Relaxed structures: ZrO2

A uniaxial stress strained ZrO2 along [110]. Positive strain is tensile. The atoms and the rest of the lattice relaxed, so that the only stress is the imposed one.

ZrO2 (P42/nmc), +0.75% uniaxial strain along [110], relaxed in PBEsol (Quantum ESPRESSO):
{"group": "Ccce", "origin": 2, "cell": {"a": 5.06, "b": 5.108, "c": 5.173}, "sites": [["O", "8h", 0.25, 0, 0.4509], ["Zr", "4b", 0, 0.25, 0.75]]}

ZrO2 (P42/nmc), +1.5% uniaxial strain along [110], relaxed in PBEsol (Quantum ESPRESSO):
{"group": "Ccce", "origin": 2, "cell": {"a": 5.051, "b": 5.146, "c": 5.168}, "sites": [["O", "8h", 0.25, 0, 0.4502], ["Zr", "4b", 0, 0.25, 0.75]]}

ZrO2 (P42/nmc), +1.5% uniaxial strain along [110], other dimensions held, relaxed in PBEsol (Quantum ESPRESSO):
{"group": "Ccce", "origin": 2, "cell": {"a": 5.07, "b": 5.146, "c": 5.178}, "sites": [["O", "8h", 0.25, 0, 0.4491], ["Zr", "4b", 0, 0.25, 0.75]]}
